Relaxed structures: InAlSb2

In InAlSb2, one Al atom in 7 was replaced by Ge, Cd or Pb. All runs used one cell of 28 atoms, in which the atoms and the lattice relaxed.

Ge substituting for Al in InAlSb2 (R3m), 1 in 7, relaxed in LDA (VASP):
{"group": "R3", "cell": {"a": 11.819, "c": 21.776}, "sites": [["Al", "9b", 0.0457, 0.2359, 0.6672], ["Al", "9b", 0.1421, 0.7117, 0.0003], ["Ge", "3a", 0, 0, 0.0018], ["In", "3a", 0, 0, 0.4993], ["In", "9b", 0.0479, 0.2382, 0.1658], ["In", "9b", 0.1422, 0.7148, 0.5], ["Sb", "3a", 0, 0, 0.3711], ["Sb", "3a", 0, 0, 0.8788], ["Sb", "9b", 0.0469, 0.2375, 0.5457], ["Sb", "9b", 0.0495, 0.2441, 0.0373], ["Sb", "9b", 0.1423, 0.7126, 0.3714], ["Sb", "9b", 0.1434, 0.7143, 0.8787]]}

Cd substituting for Al in InAlSb2 (R3m), 1 in 7, relaxed in LDA (VASP):
{"group": "R3", "cell": {"a": 11.758, "c": 21.962}, "sites": [["Al", "9b", 0.0482, 0.8112, 0.6665], ["Al", "9b", 0.1405, 0.4298, 0.9983], ["Cd", "3a", 0, 0, 0.9974], ["In", "3a", 0, 0, 0.5012], ["In", "9b", 0.0465, 0.8098, 0.1693], ["In", "9b", 0.1407, 0.4249, 0.5015], ["Sb", "3a", 0, 0, 0.1224], ["Sb", "3a", 0, 0, 0.6287], ["Sb", "9b", 0.0445, 0.8061, 0.2963], ["Sb", "9b", 0.0483, 0.8106, 0.7877], ["Sb", "9b", 0.1375, 0.4211, 0.6277], ["Sb", "9b", 0.1448, 0.4278, 0.1193]]}

Pb substituting for Al in InAlSb2 (R3m), 1 in 7, relaxed in LDA (VASP):
{"group": "R3", "cell": {"a": 11.89, "c": 21.886}, "sites": [["Al", "9b", 0.0417, 0.2318, 0.668], ["Al", "9b", 0.143, 0.7087, 0.9991], ["In", "3a", 0, 0, 0.4996], ["In", "9b", 0.0496, 0.2419, 0.1673], ["In", "9b", 0.1403, 0.7155, 0.4986], ["Pb", "3a", 0, 0, 0.0034], ["Sb", "3a", 0, 0, 0.3712], ["Sb", "3a", 0, 0, 0.8707], ["Sb", "9b", 0.0486, 0.237, 0.5469], ["Sb", "9b", 0.0543, 0.2626, 0.0401], ["Sb", "9b", 0.1389, 0.7095, 0.3706], ["Sb", "9b", 0.1444, 0.7153, 0.8777]]}
